Relaxed structures: Y2CuO4

In Y2CuO4, one Y atom in 8 was replaced by Zr or Lu. All runs used one cell of 28 atoms, in which the atoms and the lattice relaxed.

Y2CuO4 (Cmce), relaxed in r2SCAN:
{"group": "Cmce", "cell": {"a": 11.75, "b": 5.448, "c": 5.446}, "sites": [["Cu", "4a", 0, 0, 0], ["O", "8e", 0.25, 0.2422, 0.25], ["O", "8f", 0, 0.2106, 0.7111], ["Y", "8d", 0.1531, 0, 0.5]]}

Y2CuO4 (Cmce), relaxed in PBEsol:
{"group": "Cmce", "cell": {"a": 11.696, "b": 5.418, "c": 5.416}, "sites": [["Cu", "4a", 0, 0, 0], ["O", "8e", 0.25, 0.2421, 0.25], ["O", "8f", 0, 0.2082, 0.7087], ["Y", "8d", 0.1534, 0, 0.5]]}

Y2CuO4 (Cmce), relaxed in HSE06:
{"group": "Cmce", "cell": {"a": 11.733, "b": 5.45, "c": 5.448}, "sites": [["Cu", "4a", 0, 0, 0], ["O", "8e", 0.25, 0.2419, 0.25], ["O", "8f", 0, 0.2071, 0.7076], ["Y", "8d", 0.1536, 0, 0.5]]}

Zr substituting for Y in Y2CuO4 (Cmce), 1 in 8, relaxed in r2SCAN:
28
Lattice="-5.9659 -3.0726 -0.0369 0.2769 5.481 -5.4249 -0.3453 -5.4853 -5.4291" pbc="T T T"
Cu -0.078 -0.009 -10.835
O -2.791 -1.659 -9.586
O -5.859 -4.181 -9.248
Y -4.219 -2.855 -8.271
Cu -0.226 -2.742 -8.145
Y -1.779 -0.214 -8.069
Cu 0.086 2.74 -8.126
O -0.198 1.145 -7
O -3.157 -1.469 -6.852
O -3.308 -4.249 -6.816
O -2.943 1.3 -6.743
O -0.293 -1.63 -6.514
O -0.067 3.808 -6.465
Zr -1.71 2.503 -5.563
Y -1.975 -2.952 -5.545
Y -4.373 -5.604 -5.36
Y -4.099 -0.12 -5.353
Cu -0.071 0.004 -5.415
O -5.869 -1.379 -4.419
O -6.014 -6.936 -4.341
O -2.661 1.199 -4.173
O -3.041 -4.347 -4.09
O -2.944 -1.561 -4.074
O -5.883 -4.18 -3.833
Y -4.209 -2.872 -2.824
Y -1.781 -0.212 -2.642
O -0.109 1.107 -1.61
O -3.047 -1.571 -1.343

Zr substituting for Y in Y2CuO4 (Cmce), 1 in 8, relaxed in PBEsol:
28
Lattice="-5.9355 -3.0571 -0.0345 0.277 5.4543 -5.3979 -0.345 -5.4508 -5.3944" pbc="T T T"
Cu -0.079 -0.002 -10.773
O -2.783 -1.641 -9.528
O -5.832 -4.151 -9.189
Y -4.194 -2.832 -8.224
Cu -0.225 -2.721 -8.096
Y -1.773 -0.21 -8.024
O -0.198 1.146 -6.962
O -3.292 -4.222 -6.774
O -3.137 -1.458 -6.81
O -2.929 1.292 -6.708
O -0.291 -1.619 -6.471
O -0.064 3.791 -6.428
Y -1.969 -2.934 -5.512
Zr -1.699 2.488 -5.536
Cu -0.072 0.007 -5.383
Y -4.35 -5.571 -5.326
Y -4.075 -0.116 -5.322
O -5.838 -1.367 -4.397
O -5.988 -6.893 -4.316
O -3.027 -4.32 -4.065
O -2.648 1.193 -4.148
O -2.93 -1.55 -4.05
O -5.851 -4.153 -3.805
Y -4.185 -2.853 -2.807
Cu -0.191 -2.722 -2.685
Y -1.773 -0.211 -2.626
O -0.105 1.102 -1.603
O -3.028 -1.561 -1.336

Zr substituting for Y in Y2CuO4 (Cmce), 1 in 8, relaxed in HSE06:
28
Lattice="-5.957 -3.085 -0.0345 0.2861 5.4887 -5.4308 -0.3558 -5.4817 -5.4235" pbc="T T T"
Cu -0.079 0.003 -10.835
O -2.785 -1.658 -9.586
O -5.846 -4.176 -9.235
Y -4.207 -2.857 -8.275
Cu -0.233 -2.736 -8.145
Y -1.781 -0.212 -8.064
Cu 0.09 2.748 -8.128
O -0.212 1.142 -7.007
O -3.159 -1.467 -6.852
O -3.316 -4.249 -6.811
O -2.943 1.307 -6.739
O -0.306 -1.634 -6.5
O -0.071 3.799 -6.462
Zr -1.702 2.507 -5.569
Y -1.981 -2.953 -5.546
Y -4.369 -5.606 -5.35
Cu -0.075 0.01 -5.415
Y -4.086 -0.119 -5.348
O -5.853 -1.374 -4.439
O -6.002 -6.931 -4.341
O -2.641 1.198 -4.176
O -3.033 -4.352 -4.086
O -2.939 -1.564 -4.072
O -5.867 -4.175 -3.822
Y -4.197 -2.878 -2.822
Y -1.779 -0.215 -2.638
O -0.115 1.101 -1.624
O -3.045 -1.576 -1.34

Lu substituting for Y in Y2CuO4 (Cmce), 1 in 8, relaxed in r2SCAN:
28
Lattice="-5.8678 -2.7298 -0.0048 0.0079 5.4329 -5.4303 -0.0087 -5.4503 -5.4477" pbc="T T T"
O -2.89 -1.435 -9.535
O -5.841 -3.874 -9.297
Y -4.06 -2.733 -8.174
Y -1.78 -0.02 -8.153
Cu -0.006 2.706 -8.148
O -5.857 -1.611 -7.029
O -2.936 -4.054 -6.806
O -2.939 -1.324 -6.802
O -2.915 1.399 -6.784
O -0.009 -1.594 -6.581
O -0.032 3.831 -6.556
Y -4.069 -5.46 -5.447
Y -1.802 -2.73 -5.443
Y -4.081 -0.006 -5.435
Cu -0.009 -0.002 -5.441
Lu -1.82 2.701 -5.44
Cu -0.001 5.427 -5.429
O -5.86 -6.597 -4.307
O -0.037 1.598 -4.318
O -2.936 -4.141 -4.08
O -2.947 -1.413 -4.079
O -2.917 1.314 -4.092
O -0.003 -1.14 -3.858
Y -4.068 -2.733 -2.718
Y -1.794 -0.009 -2.721
Cu -0.005 2.718 -2.722
O 0 1.131 -1.582
O -2.927 -1.336 -1.354

Lu substituting for Y in Y2CuO4 (Cmce), 1 in 8, relaxed in PBEsol:
28
Lattice="-5.8396 -2.7088 -0.0041 0.0026 5.4038 -5.4011 -0.0024 -5.4206 -5.4179" pbc="T T T"
O -2.881 -1.423 -9.481
O -5.815 -3.834 -9.233
Y -4.035 -2.716 -8.126
Y -1.776 -0.015 -8.11
Cu -0.008 2.692 -8.104
O -5.825 -1.608 -7.003
O -2.915 -4.028 -6.768
O -2.922 -1.314 -6.764
O -2.902 1.394 -6.748
O -0.003 -1.598 -6.533
O -0.032 3.798 -6.508
Y -4.042 -5.427 -5.418
Y -1.794 -2.712 -5.411
Y -4.058 -0.004 -5.408
Cu -0.008 -0.002 -5.411
Lu -1.818 2.691 -5.409
Cu -0.007 5.398 -5.4
O -5.832 -6.543 -4.295
O -0.039 1.601 -4.306
O -2.921 -4.115 -4.058
O -2.933 -1.403 -4.057
O -2.909 1.308 -4.068
O -0.004 -1.121 -3.825
Y -4.044 -2.716 -2.703
Y -1.79 -0.005 -2.707
Cu -0.008 2.703 -2.707
O -5.837 -1.596 -1.59
O -2.912 -1.323 -1.347

Lu substituting for Y in Y2CuO4 (Cmce), 1 in 8, relaxed in HSE06:
28
Lattice="-5.8672 -2.7481 -0.0064 0.0228 5.434 -5.4311 -0.0242 -5.4569 -5.454" pbc="T T T"
O -2.892 -1.447 -9.538
O -5.84 -3.884 -9.29
Y -4.06 -2.746 -8.183
Y -1.787 -0.034 -8.154
Cu 0.004 2.704 -8.153
O 0.001 1.102 -7.042
O -2.949 -4.067 -6.812
O -2.947 -1.338 -6.808
O -2.917 1.386 -6.791
O -0.022 -1.613 -6.573
O -0.023 3.82 -6.549
Y -1.813 -2.747 -5.454
Y -4.073 -5.47 -5.448
Y -4.066 -0.016 -5.435
Cu -0.007 -0.006 -5.444
Lu -1.811 2.691 -5.447
Cu 0.017 5.429 -5.429
O -5.863 -6.606 -4.327
O -0.013 1.606 -4.328
O -2.939 -4.153 -4.087
O -2.935 -1.426 -4.083
O -2.908 1.301 -4.091
O -5.864 -3.876 -3.852
Y -4.066 -2.741 -2.729
Y -1.797 -0.022 -2.717
Cu 0.005 2.719 -2.721
O -0.007 1.117 -1.598
O -2.938 -1.341 -1.358
